Hexagonal NbRu4MoC6 from first principles

NbRu4MoC6 was built from NbW4MoC6 (P-6m2; itself made from WC by substitution) by replacing W by Ru.

Method
The geometry is from PBEsol (GPAW, 550 eV cutoff) under symmetry constraints. Values from the machine-learned potential PET-OMat-S and PBE (VASP) follow a separate relaxation.

Computing times, on virtual CPUs of a shared server
Method | k-points | One run
PBEsol (GPAW) | 13×13×2 | 81 s on 8 CPUs
PBE (VASP) | 13×13×2 | not given
r2SCAN (Quantum ESPRESSO) | 13×13×2 | not given
PET-OMat-S | n/a | under 1 s on 1 CPU
One run is the wall time to compute the 12-atom cell from scratch, at fixed geometry with those k-points, plus any analysis of its bands, orbitals and charges, which differs between methods.

The density of states is a broadened average over interpolated bands, and can be 20% or more from the value at the Fermi level itself. The formation energy's elemental references include diamond-cubic C.

Properties
Property | Method and value
Formation energy (eV/atom) | PBEsol gives 0.291, PET-OMat-S gives 0.321
Volume per atom (Å³) | PBEsol gives 9.95, PET-OMat-S gives 10.16, PBE gives 10.23
Bulk modulus (GPa) | PET-OMat-S gives 316
Density of states within 0.4 eV of E_F (states/eV per atom) | PBEsol gives 0.52, PBE gives 0.54

It has no band gap in PBEsol, and the states at the Fermi level are mainly Ru d.

Stability
At 0 K, PET-OMat-S finds no imaginary vibration in a supercell of 48 atoms. In PBEsol it is unstable against its elements.

Structure
The crystal is hexagonal (P-6m2). Its primitive cell in POSCAR format:
NbRu4MoC6
1.0
-1.4466 2.5056 0
-1.4466 -2.5056 0
0 0 16.4723
C Nb Mo Ru
6 1 1 4
Direct
0.6667 0.3333 0.918
0.6667 0.3333 0.082
0.6667 0.3333 0.2465
0.6667 0.3333 0.4088
0.6667 0.3333 0.5912
0.6667 0.3333 0.7535
0 0 0.5
0 0 0
0 0 0.8321
0 0 0.1679
0 0 0.3284
0 0 0.6716